Relaxed structures: MoNbS2Se2

One point defect at a time was put into MoNbS2Se2: Se-on-S antisite; Se vacancy; Mo vacancy. The perfect cell has 24 atoms. Its lattice was held, and the atoms relaxed.

A neutral Se-on-S antisite in MoNbS2Se2 (P-6m2), 24-atom cell, relaxed in PBE+D3(BJ) (GPAW):
{"group": "P3m1", "cell": {"a": 6.55, "c": 12.331}, "sites": [["Mo", "1b", "1/3", "2/3", 0.5018], ["Mo", "3d", 0.3367, 0.1684, 0.5021], ["Nb", "1a", 0, 0, 0.9994], ["Nb", "3d", 0.0005, 0.5003, 0.9991], ["S", "1a", 0, 0, 0.6233], ["S", "3d", 0.0007, 0.5004, 0.6259], ["S", "3d", 0.5002, 0.0003, 0.3783], ["Se", "1a", 0, 0, 0.3657], ["Se", "1b", "1/3", "2/3", 0.1402], ["Se", "1b", "1/3", "2/3", 0.8585], ["Se", "3d", 0.3332, 0.1666, 0.8587], ["Se", "3d", 0.3339, 0.167, 0.1396]]}

A neutral Se vacancy in MoNbS2Se2 (P-6m2), 24-atom cell, relaxed in PBE+D3(BJ) (GPAW):
{"group": "P3m1", "cell": {"a": 6.55, "c": 12.331}, "sites": [["Mo", "1a", 0, 0, 0.5009], ["Mo", "3d", 0.5, 0, 0.5009], ["Nb", "1c", "2/3", "1/3", 0.9977], ["Nb", "3d", 0.1786, 0.3573, 0.9971], ["S", "1c", "2/3", "1/3", 0.377], ["S", "1c", "2/3", "1/3", 0.6242], ["S", "3d", 0.1664, 0.3328, 0.6246], ["S", "3d", 0.1665, 0.333, 0.3771], ["Se", "1a", 0, 0, 0.8735], ["Se", "3d", 0.0009, 0.5004, 0.8541], ["Se", "3d", 0.5005, 0.0011, 0.1414]]}

A neutral Mo vacancy in MoNbS2Se2 (P-6m2), 24-atom cell, relaxed in PBE+D3(BJ) (GPAW):
{"group": "P-6m2", "cell": {"a": 6.55, "c": 12.331}, "sites": [["Mo", "3k", 0.1609, 0.3217, 0.5], ["Nb", "1c", "1/3", "2/3", 0], ["Nb", "3j", 0.3311, 0.1656, 0], ["S", "2h", "1/3", "2/3", 0.3788], ["S", "6n", 0.3212, 0.1606, 0.3763], ["Se", "2i", "2/3", "1/3", 0.1401], ["Se", "6n", 0.1669, 0.3338, 0.1417]]}
